Computed properties of MnGeSe4 (P2/m)

The starting structure is a calculated one from the Alexandria database (agm005813336).

Method
Structure relaxed by r2SCAN+rVV10 in our DFT code. Also run on that structure: the hybrid HSE06 (our DFT code) and LDA (GPAW). Relaxed separately: rVV10 (VASP).

Computing times, on virtual CPUs of a shared Intel Xeon server
Method | k-points | One run
r2SCAN+rVV10 (our DFT code) | 6×10×6 | 2.1 min on 8 CPUs
r2SCAN+rVV10 (VASP) | 6×10×6 | not given
rVV10 (VASP) | 6×10×6 | not given
LDA (GPAW) | 6×10×6 | not given
r2SCAN (our DFT code) | 6×10×6 | 86 s on 6 CPUs
OFR2 (VASP) | 6×10×6 | not given
TASK (VASP) | 6×10×6 | not given
HSE06 (our DFT code) | 6×10×6 | 5.4 min on 12 CPUs
PBEsol+DMFT (w2dynamics) | 10×6×6 | not given
One run is the wall time to compute the 6-atom cell from scratch, at fixed geometry with those k-points, plus any analysis of its bands, orbitals and charges, which differs between methods. DMFT's k-points and times are for primitive cells, which can have fewer atoms, and one run covers its bands and all the iterations of its loop.

r2SCAN+rVV10 tends to overstate a metal's moments. The formation energy's elemental references include antiferromagnetic fcc Mn. HSE06 tends to make a metal's bands too wide and its moments too large, so a GGA is often nearer to measurement. The density of states is a broadened average over interpolated bands, and can be 20% or more from the value at the Fermi level itself. Bulk MnGeSe4 was computed with parallel spins. At its relaxed geometry under rVV10, the lower of two antiparallel starts ends within 15 meV per magnetic atom, so the true order is left open.

Structure
data_MnGeSe4
_symmetry_space_group_name_H-M 'P2/m'
_symmetry_Int_Tables_number 10
_cell_length_a 6.256
_cell_length_b 3.544
_cell_length_c 6.349
_cell_angle_alpha 90
_cell_angle_beta 109.1
_cell_angle_gamma 90
loop_
_atom_site_label
_atom_site_fract_x
_atom_site_fract_y
_atom_site_fract_z
Mn1 0 0 0
Ge1 0.5 0.5 0
Se1 0.7582 0 0.2415
Se2 0.2388 0.5 0.236

Properties
Method | Formation energy (eV/atom) | Spin moment per atom (μB) | Volume per atom (Å³) | Density of states at E_F (states/eV per atom)
r2SCAN+rVV10 | −0.436 | 0.46 | 22.17 | 0.24
HSE06 | n/a | 0.47 | n/a | 0.15
rVV10 | −0.268 | 0.44 | 22.73 | 0.41
LDA | n/a | 0.45 | n/a | 0.42

It has no band gap in r2SCAN+rVV10, and the states at the Fermi level are mainly Se p. It has none in HSE06 either. Dynamical mean-field theory (PBEsol+DMFT in w2dynamics; U = 6 eV and J = 0.76 eV on Mn d; a static U of 3 eV on Se p) describes the paramagnet at 600 K. Such results depend on U and J, and some true Mott insulators stay metals. The paramagnet is a metal whose carriers scatter strongly off the large moments of Mn, so no mass enhancement is given. It has unscreened d moments of up to 3.0 μB.